Relaxed structures: Al5S8

In Al5S8, one S atom in 32 (3-fold site) was replaced by C or P. All runs used one cell of 52 atoms, in which the atoms and the lattice relaxed.

Al5S8 (F-43m), relaxed in r2SCAN:
{"group": "F-43m", "cell": {"a": 9.884}, "sites": [["Al", "4a", 0, 0, 0], ["Al", "16e", 0.1169, 0.1169, 0.3831], ["S", "16e", 0.1209, 0.1209, 0.6209], ["S", "16e", 0.1334, 0.1334, 0.1334]]}

Al5S8 (F-43m), relaxed in PBEsol:
{"group": "F-43m", "cell": {"a": 9.825}, "sites": [["Al", "4a", 0, 0, 0], ["Al", "16e", 0.1165, 0.1165, 0.3835], ["S", "16e", 0.1227, 0.1227, 0.6227], ["S", "16e", 0.1339, 0.1339, 0.1339]]}

Al5S8 (F-43m), relaxed in HSE06:
{"group": "F-43m", "cell": {"a": 9.864}, "sites": [["Al", "4a", 0, 0, 0], ["Al", "16e", 0.1169, 0.1169, 0.3831], ["S", "16e", 0.121, 0.121, 0.621], ["S", "16e", 0.1336, 0.1336, 0.1336]]}

Al5S8 (F-43m), relaxed in HISS:
{"group": "F-43m", "cell": {"a": 9.824}, "sites": [["Al", "4a", 0, 0, 0], ["Al", "16e", 0.1172, 0.1172, 0.3828], ["S", "16e", 0.1208, 0.1208, 0.6208], ["S", "16e", 0.1335, 0.1335, 0.1335]]}

C substituting for S (3-fold site) in Al5S8 (F-43m), 1 in 32, relaxed in r2SCAN:
{"group": "R3m", "cell": {"a": 14.106, "c": 17.538}, "sites": [["Al", "3a", 0, 0, 0.6621], ["Al", "3a", 0, 0, 0.9987], ["Al", "9b", 0.0006, 0.5003, 0.609], ["Al", "9b", 0.003, 0.5015, 0.9961], ["Al", "9b", 0.0934, 0.1869, 0.8012], ["Al", "9b", 0.1874, 0.0937, 0.4528], ["Al", "18c", 0.0978, 0.4125, 0.7933], ["C", "3a", 0, 0, 0.5532], ["S", "3a", 0, 0, 0.8651], ["S", "9b", 0.0031, 0.5015, 0.3789], ["S", "9b", 0.005, 0.5025, 0.8648], ["S", "9b", 0.0698, 0.1395, 0.5165], ["S", "9b", 0.0895, 0.1791, 0.0422], ["S", "9b", 0.165, 0.0825, 0.7176], ["S", "9b", 0.1695, 0.0848, 0.2059], ["S", "18c", 0.0052, 0.257, 0.8719], ["S", "18c", 0.0886, 0.41, 0.0382]]}

C substituting for S (3-fold site) in Al5S8 (F-43m), 1 in 32, relaxed in PBEsol:
{"group": "R3m", "cell": {"a": 14.033, "c": 17.462}, "sites": [["Al", "3a", 0, 0, 0.6627], ["Al", "3a", 0, 0, 0.9987], ["Al", "9b", 0.0009, 0.5004, 0.6087], ["Al", "9b", 0.0028, 0.5014, 0.9958], ["Al", "9b", 0.0933, 0.1867, 0.8011], ["Al", "9b", 0.1869, 0.0935, 0.4524], ["Al", "18c", 0.0972, 0.4118, 0.7931], ["C", "3a", 0, 0, 0.553], ["S", "3a", 0, 0, 0.8646], ["S", "9b", 0.0037, 0.5019, 0.3775], ["S", "9b", 0.0061, 0.503, 0.8641], ["S", "9b", 0.0702, 0.1405, 0.5175], ["S", "9b", 0.09, 0.18, 0.0422], ["S", "9b", 0.1654, 0.0827, 0.7195], ["S", "9b", 0.1682, 0.0841, 0.2061], ["S", "18c", 0.0032, 0.256, 0.8724], ["S", "18c", 0.0877, 0.4085, 0.0381]]}

C substituting for S (3-fold site) in Al5S8 (F-43m), 1 in 32, relaxed in HSE06:
{"group": "R3m", "cell": {"a": 14.089, "c": 17.518}, "sites": [["Al", "3a", 0, 0, 0.6613], ["Al", "3a", 0, 0, 0.9981], ["Al", "9b", 0.0006, 0.5003, 0.6082], ["Al", "9b", 0.0029, 0.5015, 0.9954], ["Al", "9b", 0.0934, 0.1869, 0.8006], ["Al", "9b", 0.1878, 0.0939, 0.4518], ["Al", "18c", 0.0979, 0.4124, 0.7926], ["C", "3a", 0, 0, 0.5519], ["S", "3a", 0, 0, 0.8642], ["S", "9b", 0.0032, 0.5016, 0.3784], ["S", "9b", 0.0053, 0.5026, 0.8639], ["S", "9b", 0.0693, 0.1387, 0.5155], ["S", "9b", 0.0897, 0.1795, 0.0417], ["S", "9b", 0.1649, 0.0825, 0.7175], ["S", "9b", 0.1696, 0.0848, 0.2053], ["S", "18c", 0.0054, 0.2571, 0.8712], ["S", "18c", 0.0884, 0.4095, 0.0374]]}

C substituting for S (3-fold site) in Al5S8 (F-43m), 1 in 32, relaxed in HISS:
{"group": "R3m", "cell": {"a": 14.033, "c": 17.448}, "sites": [["Al", "3a", 0, 0, 0.661], ["Al", "3a", 0, 0, 0.9981], ["Al", "9b", 0.0006, 0.5003, 0.6084], ["Al", "9b", 0.0028, 0.5014, 0.9954], ["Al", "9b", 0.0933, 0.1866, 0.8006], ["Al", "9b", 0.1879, 0.0939, 0.4519], ["Al", "18c", 0.0979, 0.4126, 0.7926], ["C", "3a", 0, 0, 0.5519], ["S", "3a", 0, 0, 0.8643], ["S", "9b", 0.0031, 0.5016, 0.3787], ["S", "9b", 0.005, 0.5025, 0.864], ["S", "9b", 0.0691, 0.1381, 0.5154], ["S", "9b", 0.0896, 0.1793, 0.0417], ["S", "9b", 0.1648, 0.0824, 0.7171], ["S", "9b", 0.17, 0.085, 0.2052], ["S", "18c", 0.0058, 0.2573, 0.8711], ["S", "18c", 0.0886, 0.4099, 0.0374]]}

P substituting for S (3-fold site) in Al5S8 (F-43m), 1 in 32, relaxed in r2SCAN:
52
Lattice="0.1051 -10.0473 -0.0993 -10.0473 0.1051 0.0993 0.1009 -0.1009 -9.887" pbc="T T T"
Al -4.946 -4.999 -9.821
Al -9.932 -0.012 -9.782
Al -3.658 -9.084 -8.864
Al -0.861 -6.287 -8.864
S -5.976 -8.887 -8.72
S -3.502 -6.443 -8.706
S -8.597 -6.233 -8.653
S -1.058 -3.968 -8.72
Al -8.774 -3.862 -8.705
S -3.712 -1.348 -8.653
Al -6.083 -1.171 -8.705
S -1.13 -8.815 -8.629
S -6.256 -3.689 -8.457
S -8.587 -1.358 -8.494
Al -3.143 -6.802 -6.536
S -3.445 -9.006 -6.361
S -0.939 -6.5 -6.361
Al -0.816 -9.128 -6.194
S -8.64 -3.651 -6.181
S -6.293 -1.305 -6.181
S -8.573 -8.86 -6.116
S -1.085 -1.372 -6.116
Al -6.252 -3.693 -5.962
Al -8.791 -1.154 -6.011
S -6.125 -6.105 -5.866
S -3.839 -3.82 -5.866
Al -4.982 -9.972 -4.911
P -4.233 -5.711 -4.908
Al 0.027 -4.963 -4.911
S -1.028 -8.916 -3.886
Al -8.744 -8.905 -3.763
Al -1.039 -1.201 -3.763
S -6.225 -8.564 -3.603
Al -6.519 -5.907 -3.574
S -1.381 -3.72 -3.603
S -6.319 -3.625 -3.605
Al -4.038 -3.425 -3.574
S -8.759 -1.186 -3.629
S -8.77 -6.301 -3.544
S -3.644 -1.175 -3.544
S -3.675 -8.796 -1.262
S -8.578 -8.628 -1.302
S -6.262 -6.294 -1.287
S -1.149 -6.27 -1.262
S -3.651 -3.682 -1.287
S -1.316 -1.366 -1.302
Al -6.038 -8.864 -1.158
Al -1.08 -3.906 -1.158
Al -8.864 -6.141 -1.078
S -8.796 -3.766 -1.144
S -6.179 -1.149 -1.144
Al -3.803 -1.081 -1.078

P substituting for S (3-fold site) in Al5S8 (F-43m), 1 in 32, relaxed in PBEsol:
52
Lattice="0.1074 -9.9641 -0.1011 -9.9641 0.1074 0.1011 0.102 -0.102 -9.876" pbc="T T T"
Al -4.911 -4.948 -9.805
Al -9.85 -0.01 -9.769
Al -3.616 -9.006 -8.861
Al -0.853 -6.243 -8.861
S -5.934 -8.795 -8.694
S -3.455 -6.404 -8.724
S -1.065 -3.926 -8.694
Al -8.7 -3.829 -8.698
Al -6.031 -1.159 -8.698
S -1.123 -8.736 -8.615
S -8.501 -6.193 -8.63
S -3.666 -1.358 -8.63
S -8.512 -1.347 -8.471
S -6.212 -3.647 -8.436
Al -3.119 -6.74 -6.544
S -3.396 -8.953 -6.368
S -0.906 -6.463 -6.368
Al -0.816 -9.043 -6.176
S -8.568 -3.617 -6.181
S -6.242 -1.292 -6.181
S -8.482 -8.768 -6.116
S -1.092 -1.377 -6.116
Al -6.188 -3.671 -5.952
Al -8.716 -1.143 -5.992
S -6.068 -6.075 -5.885
S -3.784 -3.791 -5.885
Al -4.941 -9.878 -4.907
P -4.188 -5.671 -4.886
Al 0.019 -4.918 -4.907
S -1.038 -8.821 -3.867
Al -8.672 -8.818 -3.764
Al -1.041 -1.187 -3.764
S -6.169 -8.46 -3.588
Al -6.454 -5.879 -3.58
S -1.399 -3.69 -3.588
S -6.271 -3.588 -3.598
Al -3.98 -3.405 -3.58
S -8.672 -1.187 -3.611
S -8.709 -6.257 -3.533
S -3.602 -1.15 -3.533
S -3.628 -8.713 -1.272
S -8.496 -8.55 -1.306
S -6.22 -6.246 -1.28
S -1.146 -6.232 -1.272
S -3.613 -3.64 -1.28
S -1.309 -1.363 -1.306
S -8.706 -3.711 -1.155
S -6.148 -1.154 -1.155
Al -5.988 -8.785 -1.143
Al -8.774 -6.081 -1.069
Al -1.074 -3.872 -1.143
Al -3.778 -1.085 -1.069

P substituting for S (3-fold site) in Al5S8 (F-43m), 1 in 32, relaxed in HSE06:
52
Lattice="0.1025 -10.0348 -0.1031 -10.0348 0.1025 0.1031 0.1047 -0.1047 -9.8702" pbc="T T T"
Al -4.94 -4.995 -9.806
Al -9.917 -0.017 -9.763
Al -3.653 -9.076 -8.855
Al -0.859 -6.282 -8.855
S -5.965 -8.883 -8.706
S -3.49 -6.445 -8.699
S -1.052 -3.97 -8.706
Al -8.761 -3.863 -8.69
Al -6.072 -1.174 -8.69
S -1.13 -8.805 -8.614
S -8.586 -6.229 -8.64
S -3.706 -1.349 -8.64
S -8.57 -1.365 -8.476
S -6.25 -3.685 -8.44
Al -3.133 -6.802 -6.529
S -3.435 -9.005 -6.355
S -0.93 -6.5 -6.355
Al -0.811 -9.124 -6.184
S -8.625 -3.648 -6.171
S -6.287 -1.309 -6.171
S -8.559 -8.858 -6.104
S -1.077 -1.376 -6.104
Al -8.775 -1.159 -6.001
Al -6.242 -3.693 -5.948
S -6.114 -6.095 -5.849
S -3.84 -3.821 -5.849
Al -4.981 -9.96 -4.905
P -4.227 -5.708 -4.903
Al 0.025 -4.954 -4.905
S -1.024 -8.911 -3.883
Al -8.733 -8.9 -3.754
Al -1.035 -1.202 -3.754
S -6.224 -8.551 -3.595
Al -6.519 -5.904 -3.564
S -1.384 -3.711 -3.595
S -6.308 -3.627 -3.597
Al -4.03 -3.415 -3.564
S -8.745 -1.19 -3.618
S -8.765 -6.3 -3.535
S -3.635 -1.169 -3.535
S -3.672 -8.784 -1.265
S -8.567 -8.617 -1.301
S -6.262 -6.292 -1.283
S -1.151 -6.263 -1.265
S -3.643 -3.673 -1.283
S -1.318 -1.368 -1.301
Al -6.028 -8.856 -1.155
Al -1.079 -3.907 -1.155
Al -8.86 -6.136 -1.076
S -8.788 -3.765 -1.143
S -6.17 -1.147 -1.143
Al -3.799 -1.075 -1.076

P substituting for S (3-fold site) in Al5S8 (F-43m), 1 in 32, relaxed in HISS:
52
Lattice="0.102 -10.0015 -0.1031 -10.0015 0.102 0.1031 0.1048 -0.1048 -9.8223" pbc="T T T"
Al -4.92 -4.982 -9.756
Al -9.885 -0.017 -9.718
Al -3.637 -9.045 -8.808
Al -0.857 -6.265 -8.808
S -5.939 -8.858 -8.669
S -1.044 -3.963 -8.669
S -1.123 -8.779 -8.573
S -3.482 -6.42 -8.645
S -8.562 -6.205 -8.6
Al -8.731 -3.847 -8.648
S -3.697 -1.34 -8.6
Al -6.055 -1.172 -8.648
S -6.227 -3.675 -8.402
S -8.542 -1.36 -8.44
Al -3.122 -6.78 -6.488
S -3.425 -8.971 -6.321
S -0.931 -6.477 -6.321
Al -0.805 -9.097 -6.158
S -8.532 -8.835 -6.073
S -8.597 -3.637 -6.14
S -1.067 -1.37 -6.073
S -6.265 -1.305 -6.14
Al -8.743 -1.159 -5.977
Al -6.225 -3.677 -5.925
S -6.094 -6.068 -5.813
S -3.834 -3.808 -5.813
Al -4.964 -9.928 -4.882
P -4.218 -5.684 -4.882
Al 0.026 -4.938 -4.882
S -1.012 -8.89 -3.869
Al -8.698 -8.871 -3.733
Al -1.031 -1.204 -3.733
S -6.202 -8.53 -3.581
S -1.372 -3.7 -3.581
S -6.29 -3.612 -3.584
S -8.717 -1.185 -3.601
S -8.734 -6.277 -3.52
Al -6.503 -5.875 -3.541
Al -4.027 -3.399 -3.541
S -3.625 -1.168 -3.52
S -3.659 -8.755 -1.255
S -8.538 -8.59 -1.294
S -6.238 -6.269 -1.278
S -1.147 -6.243 -1.255
S -3.633 -3.664 -1.278
S -1.312 -1.364 -1.294
Al -6.005 -8.824 -1.154
Al -1.078 -3.897 -1.154
Al -8.835 -6.122 -1.072
S -8.764 -3.757 -1.137
S -6.145 -1.138 -1.137
Al -3.78 -1.067 -1.072
